Crystal record: CdFeIr2 (Fm-3m)

CdFeIr2 was derived from MgFeIr2 (Fm-3m) by replacing Mg by Cd.

Structure relaxed by PBEsol in the program VASP. Also run on that structure: the hybrid HSE06 (VASP) and PBEsol+SOC (VASP). Relaxed separately: the machine-learned potential PET-OMat-S.

Computing times, on virtual CPUs of a shared Intel Xeon server
Method | k-points | One run
PBEsol (VASP) | 11×11×11 | not given
PBEsol+SOC (VASP) | 11×11×11 | not given
HSE06 (VASP) | 10×10×10 | not given
PET-OMat-S | n/a | under 1 s on 1 CPU
PBEsol+DMFT (w2dynamics) | 16×16×16 | 7.9 min on 8 CPUs
One run is the wall time to compute the 4-atom cell from scratch, at fixed geometry with those k-points, plus any analysis of its bands, orbitals and charges, which differs between methods. HSE06 (VASP) takes its exact exchange from every second k-point along each axis. DMFT's k-points and times are for primitive cells, which can have fewer atoms, and one run covers its bands and all the iterations of its loop.

HSE06 tends to make a metal's bands too wide and its moments too large, so a GGA is often nearer to measurement. The density of states is a broadened average over interpolated bands, and can be 20% or more from the value at the Fermi level itself. Bulk CdFeIr2 was computed with parallel spins. At its relaxed geometry under PBEsol, one antiparallel start ends about 30 meV per magnetic atom higher, and no other order was tried.

The crystal is cubic (Fm-3m). Its primitive cell in extended XYZ format, in Å:
4
Lattice="0 3.0884 3.0884 3.0884 0 3.0884 3.0884 3.0884 0" pbc="T T T"
Cd 0 0 0
Fe 3.088 3.088 3.088
Ir 1.544 1.544 1.544
Ir 4.633 4.633 4.633

Property | Method and value
Formation energy (eV/atom) | PBEsol gives 0.287, PET-OMat-S gives 0.248
Spin moment per atom (μB) | PBEsol gives 1.06, HSE06 gives 1.10, PBEsol+SOC gives 1.03
Volume per atom (Å³) | PBEsol gives 14.73, PET-OMat-S gives 15.32
Bulk modulus (GPa) | PBEsol gives 231, PET-OMat-S gives 198
Density of states at E_F (states/eV per atom) | PBEsol gives 0.48, HSE06 gives 0.26, PBEsol+SOC gives 0.54
Shear modulus (GPa) | PBEsol gives 64, PET-OMat-S gives 56
Debye temperature from elasticity (K) | PBEsol gives 277, PET-OMat-S gives 260

It has no band gap in PBEsol, and the states at the Fermi level are mainly Ir d. It has none in HSE06 either. Dynamical mean-field theory (PBEsol+DMFT in w2dynamics; U = 6.6 eV and J = 0.82 eV on Fe d) describes the paramagnet at 600 K. Such results depend on U and J. The paramagnet is a bad metal, in which d electrons of Fe scatter too strongly to form quasiparticles, so it has no mass enhancement. It has unscreened d moments of up to 2.9 μB.

At 0 K, PBEsol finds no imaginary vibration at the zone centre. In PBEsol it is unstable against its elements.